Relaxed structures: Ta2W2Ge3Si5

One point defect at a time was put into Ta2W2Ge3Si5: Ge-on-Si antisite (site 4 of 5); Ge vacancy (next to 2 Ge, 3 Si, 2 Ta and 3 W); Ta vacancy (next to 3 Ge and 7 Si). The perfect cell has 24 atoms. Its lattice was held, and the atoms relaxed.

Ta2W2Ge3Si5 (Pm), relaxed in r2SCAN (VASP):
{"group": "Pm", "cell": {"a": 4.663, "b": 4.642, "c": 8.062, "beta": 90.19}, "sites": [["Ge", "1a", 0.998, 0, 0.6671], ["Ge", "1b", 0.2546, 0.5, 0.5819], ["Ge", "1b", 0.7488, 0.5, 0.0838], ["Si", "1a", 0.0019, 0, 0.3289], ["Si", "1a", 0.4939, 0, 0.1684], ["Si", "1a", 0.5042, 0, 0.8366], ["Si", "1b", 0.2463, 0.5, 0.917], ["Si", "1b", 0.7496, 0.5, 0.4174], ["Ta", "1a", 0.0034, 0, 0.0006], ["Ta", "1a", 0.5045, 0, 0.4965], ["W", "1b", 0.2496, 0.5, 0.2501], ["W", "1b", 0.7451, 0.5, 0.7517]]}

Ta2W2Ge3Si5 (Pm), relaxed in PBEsol (GPAW):
{"group": "Pm", "cell": {"a": 4.665, "b": 4.626, "c": 8.043, "beta": 90.47}, "sites": [["Ge", "1a", 0.9986, 0, 0.6669], ["Ge", "1b", 0.2539, 0.5, 0.5821], ["Ge", "1b", 0.7487, 0.5, 0.0838], ["Si", "1a", 0.0012, 0, 0.3293], ["Si", "1a", 0.4948, 0, 0.1682], ["Si", "1a", 0.5036, 0, 0.8365], ["Si", "1b", 0.2467, 0.5, 0.9169], ["Si", "1b", 0.7499, 0.5, 0.4174], ["Ta", "1a", 0.0034, 0, 0.0006], ["Ta", "1a", 0.5042, 0, 0.4967], ["W", "1b", 0.2497, 0.5, 0.2501], ["W", "1b", 0.7453, 0.5, 0.7516]]}

A neutral Ge-on-Si antisite (site 4 of 5) in Ta2W2Ge3Si5 (Pm), 24-atom cell, relaxed in r2SCAN (VASP):
24
Lattice="-4.6627 4.6425 -0.0264 4.6627 4.6425 0.0264 4.6817 0 -8.0351" pbc="T T T"
Ta 4.666 4.642 -8.03
Ta 9.329 4.643 -8.003
Ge 5.852 2.321 -7.379
Ge 5.856 6.964 -7.352
Si 2.374 4.644 -6.69
Si 7.036 4.641 -6.663
W 3.496 2.321 -6.035
W 3.527 6.964 -6.038
Si -0.007 4.615 -5.415
Si 4.656 4.67 -5.389
Si 1.182 2.321 -4.693
Ge 1.167 6.964 -4.696
Ta 2.329 4.631 -4.042
Ta 6.992 4.654 -4.016
Ge 3.467 2.321 -3.335
Ge 3.498 6.964 -3.339
Ge 0.021 4.648 -2.683
Ge 4.684 4.637 -2.657
W 1.19 2.321 -1.997
W 1.196 6.964 -1.972
Si -2.346 4.641 -1.33
Si 2.317 4.644 -1.303
Si -1.149 2.321 -0.673
Si -1.145 6.964 -0.674

A neutral Ge-on-Si antisite (site 4 of 5) in Ta2W2Ge3Si5 (Pm), 24-atom cell, relaxed in PBEsol (GPAW):
24
Lattice="-4.6648 4.6259 -0.0376 4.6648 4.6259 0.0376 4.6643 0 -8.0049" pbc="T T T"
Ta 4.649 4.625 -8
Ta 9.314 4.626 -7.962
Ge 5.837 2.313 -7.344
Ge 5.841 6.939 -7.32
Si 2.354 4.627 -6.67
Si 7.019 4.624 -6.632
W 3.484 2.313 -6.012
W 3.513 6.939 -6.015
Si -0.016 4.6 -5.4
Si 4.649 4.651 -5.362
Si 1.169 2.313 -4.678
Ge 1.156 6.939 -4.682
Ta 2.321 4.614 -4.026
Ta 6.986 4.637 -3.988
Ge 3.465 2.313 -3.319
Ge 3.492 6.939 -3.323
Ge 0.012 4.63 -2.678
Ge 4.677 4.621 -2.64
W 1.185 2.313 -1.99
W 1.191 6.939 -1.966
Si -2.347 4.625 -1.333
Si 2.318 4.627 -1.295
Si -1.153 2.313 -0.675
Si -1.149 6.939 -0.677

A neutral Ge vacancy (next to 2 Ge, 3 Si, 2 Ta and 3 W) in Ta2W2Ge3Si5 (Pm), 24-atom cell, relaxed in r2SCAN (VASP):
23
Lattice="-4.6627 4.6425 -0.0264 4.6627 4.6425 0.0264 4.6817 0 -8.0351" pbc="T T T"
Ta 4.675 0.006 -8.022
Ta 4.675 4.637 -8.022
Ge 5.839 2.321 -7.324
Ge 5.876 6.964 -7.346
Si 2.372 4.629 -6.694
Si 7.035 4.656 -6.668
W 3.523 6.964 -6.1
W 3.513 2.321 -6.02
Si -0.009 4.601 -5.374
Si 4.654 4.684 -5.348
Si 1.089 2.321 -4.615
Si 1.284 6.964 -4.61
Ta 2.322 4.644 -4.049
Ta 6.985 4.641 -4.023
Ge 3.513 2.321 -3.369
Ge -0.019 4.541 -2.698
Ge 4.644 4.744 -2.672
W 1.261 2.321 -1.954
W 1.121 6.964 -1.96
Si -2.34 4.583 -1.38
Si 2.322 4.702 -1.353
Si -1.14 2.321 -0.784
Si -1.158 6.964 -0.699

A neutral Ge vacancy (next to 2 Ge, 3 Si, 2 Ta and 3 W) in Ta2W2Ge3Si5 (Pm), 24-atom cell, relaxed in PBEsol (GPAW):
23
Lattice="-4.6648 4.6259 -0.0376 4.6648 4.6259 0.0376 4.6643 0 -8.0049" pbc="T T T"
Ta 4.657 0.003 -7.991
Ta 4.657 4.622 -7.991
Ge 5.823 2.313 -7.291
Ge 5.863 6.939 -7.312
Si 2.354 4.615 -6.674
Si 7.019 4.637 -6.637
W 3.51 6.939 -6.068
W 3.498 2.313 -5.995
Si -0.016 4.594 -5.363
Si 4.648 4.658 -5.326
Si 1.07 2.313 -4.595
Si 1.27 6.939 -4.598
Ta 2.317 4.629 -4.031
Ta 6.982 4.622 -3.993
Ge 3.514 2.313 -3.35
Ge -0.032 4.51 -2.694
Ge 4.633 4.741 -2.656
W 1.123 6.939 -1.959
W 1.259 2.313 -1.949
Si -2.347 4.572 -1.376
Si 2.317 4.679 -1.338
Si -1.139 2.313 -0.809
Si -1.158 6.939 -0.698

A neutral Ta vacancy (next to 3 Ge and 7 Si) in Ta2W2Ge3Si5 (Pm), 24-atom cell, relaxed in r2SCAN (VASP):
23
Lattice="-4.6627 4.6425 -0.0264 4.6627 4.6425 0.0264 4.6817 0 -8.0351" pbc="T T T"
Ta 4.676 4.642 -8.03
Ge 5.8 2.177 -7.378
Ge 5.8 7.108 -7.378
Si 2.436 4.642 -6.668
Si 7.084 4.642 -6.737
W 3.494 2.322 -6.036
W 3.494 6.963 -6.036
Si 0.011 4.642 -5.487
Si 4.691 4.642 -5.368
Si 1.171 2.294 -4.697
Si 1.171 6.991 -4.697
Ta 2.32 4.642 -4.048
Ta 6.973 4.642 -4.017
Ge 3.499 2.32 -3.362
Ge 3.499 6.965 -3.362
Ge 0.004 4.642 -2.709
Ge 4.651 4.642 -2.448
W 1.216 2.337 -2.001
W 1.216 6.948 -2.001
Si -2.339 4.642 -1.298
Si 2.284 4.642 -1.311
Si -1.146 2.293 -0.666
Si -1.146 6.992 -0.666

A neutral Ta vacancy (next to 3 Ge and 7 Si) in Ta2W2Ge3Si5 (Pm), 24-atom cell, relaxed in PBEsol (GPAW):
23
Lattice="-4.6648 4.6259 -0.0376 4.6648 4.6259 0.0376 4.6643 0 -8.0049" pbc="T T T"
Ta 4.657 4.626 -7.999
Ge 5.785 2.17 -7.346
Ge 5.785 7.082 -7.346
Si 7.068 4.626 -6.711
Si 2.417 4.626 -6.648
W 3.478 2.317 -6.01
W 3.478 6.935 -6.01
Si 0 4.626 -5.477
Si 4.682 4.626 -5.338
Si 1.16 2.289 -4.685
Si 1.16 6.963 -4.685
Ta 2.312 4.626 -4.029
Ta 6.97 4.626 -3.991
Ge 3.495 2.311 -3.342
Ge 3.495 6.941 -3.342
Ge -0.007 4.626 -2.699
Ge 4.652 4.626 -2.45
W 1.212 2.33 -1.996
W 1.212 6.922 -1.996
Si -2.349 4.626 -1.292
Si 2.283 4.626 -1.303
Si -1.146 2.267 -0.667
Si -1.146 6.985 -0.667
